Relaxed structures: MgTe

In MgTe, one Mg atom in 24 was replaced by Ge, Se or Sn. All runs used one cell of 48 atoms, in which the atoms and the lattice relaxed.

Ge substituting for Mg in MgTe (P63/mmc), 1 in 24, relaxed in PBEsol:
{"group": "R-3", "cell": {"a": 14.475, "c": 20.478}, "sites": [["Ge", "3a", 0, 0, 0], ["Mg", "3b", 0, 0, 0.5], ["Mg", "6c", 0, 0, 0.1671], ["Mg", "6c", 0, 0, 0.3333], ["Mg", "9d", 0, 0.5, 0.5], ["Mg", "9e", 0, 0.5, 0], ["Mg", "18f", 0.0006, 0.5004, 0.6667], ["Mg", "18f", 0.0006, 0.4997, 0.1663], ["Te", "18f", 0, 0.6664, 0.0835], ["Te", "18f", 0.0002, 0.167, 0.7498], ["Te", "18f", 0.0003, 0.167, 0.0837], ["Te", "18f", 0.0004, 0.8335, 0.5834]]}

Ge substituting for Mg in MgTe (P63/mmc), 1 in 24, relaxed in r2SCAN:
{"group": "R-3", "cell": {"a": 14.581, "c": 20.632}, "sites": [["Ge", "3a", 0, 0, 0], ["Mg", "3b", 0, 0, 0.5], ["Mg", "6c", 0, 0, 0.1671], ["Mg", "6c", 0, 0, 0.3333], ["Mg", "9d", 0, 0.5, 0.5], ["Mg", "9e", 0, 0.5, 0], ["Mg", "18f", 0.0005, 0.5004, 0.6667], ["Mg", "18f", 0.0008, 0.4997, 0.1662], ["Te", "18f", 0.0001, 0.6665, 0.0834], ["Te", "18f", 0.0001, 0.1669, 0.7498], ["Te", "18f", 0.0003, 0.1675, 0.084], ["Te", "18f", 0.0004, 0.8336, 0.5834]]}

Se substituting for Mg in MgTe (P63/mmc), 1 in 24, relaxed in PBEsol:
48
Lattice="-4.1331 7.4599 6.9847 -4.1362 -7.2115 6.7201 8.2705 0.1269 6.8532" pbc="T T T"
Mg 4.129 0.064 3.429
Mg 0 0.151 3.396
Te -0.02 -2.356 5.098
Te -2.069 1.31 5.194
Te 2.082 1.328 5.153
Mg 2.063 -3.54 6.791
Mg 0.028 0.128 6.84
Mg 4.117 0.12 6.828
Mg -2.09 -3.514 6.862
Mg -2.169 3.798 6.87
Mg 2.064 3.796 6.923
Te 6.253 -1.057 8.444
Te 0.027 -4.727 8.549
Te -2.041 -1.041 8.542
Te 4.155 2.531 8.505
Te 2.085 -1.062 8.557
Te -0.045 2.605 8.585
Te -2.16 6.284 8.623
Te -4.094 -4.528 8.728
Te -4.182 2.565 8.661
Mg 6.198 -3.475 10.216
Mg 2.11 -3.446 10.215
Mg -2.058 -3.364 10.309
Mg -4.137 0.114 10.279
Mg -0.004 0.19 10.283
Mg 4.131 0.265 10.286
Mg 2.051 3.743 10.257
Mg 6.2 3.859 10.35
Mg -2.117 3.827 10.35
Te 4.087 4.908 11.838
Te 2.152 -5.904 11.942
Te 4.174 -2.184 11.906
Te 0.038 -2.225 11.981
Te -2.093 1.442 12.009
Te 2.034 1.421 12.023
Te -0.034 5.106 12.018
Te -4.163 -2.151 12.061
Te -6.26 1.439 12.122
Se 4.129 -7.08 13.574
Mg 2.161 -3.417 13.696
Mg -4.124 0.259 13.738
Mg -0.035 0.252 13.726
Mg 4.132 0.254 13.71
Mg 2.082 3.895 13.705
Te -2.089 -0.949 15.413
Te 2.062 -0.93 15.372
Te 0.013 2.736 15.468
Mg -0.008 0.228 17.169

Sn substituting for Mg in MgTe (P63/mmc), 1 in 24, relaxed in PBEsol:
{"group": "R-3", "cell": {"a": 14.513, "c": 20.572}, "sites": [["Mg", "3b", 0, 0, 0.5], ["Mg", "6c", 0, 0, 0.168], ["Mg", "6c", 0, 0, 0.3331], ["Mg", "9d", 0, 0.5, 0.5], ["Mg", "9e", 0, 0.5, 0], ["Mg", "18f", 0.0003, 0.4997, 0.3335], ["Mg", "18f", 0.003, 0.5003, 0.1653], ["Sn", "3a", 0, 0, 0], ["Te", "18f", 0, 0.3342, 0.2508], ["Te", "18f", 0.0003, 0.8333, 0.2503], ["Te", "18f", 0.0006, 0.8342, 0.5836], ["Te", "18f", 0.001, 0.172, 0.0871]]}

Sn substituting for Mg in MgTe (P63/mmc), 1 in 24, relaxed in r2SCAN:
{"group": "R-3", "cell": {"a": 14.62, "c": 20.729}, "sites": [["Mg", "3b", 0, 0, 0.5], ["Mg", "6c", 0, 0, 0.1685], ["Mg", "6c", 0, 0, 0.3334], ["Mg", "9d", 0, 0.5, 0.5], ["Mg", "9e", 0, 0.5, 0], ["Mg", "18f", 0.0008, 0.5001, 0.3334], ["Mg", "18f", 0.0026, 0.5005, 0.1653], ["Sn", "3a", 0, 0, 0], ["Te", "18f", 0.0001, 0.6657, 0.749], ["Te", "18f", 0.0002, 0.834, 0.5833], ["Te", "18f", 0.0003, 0.8335, 0.2505], ["Te", "18f", 0.0007, 0.172, 0.0873]]}
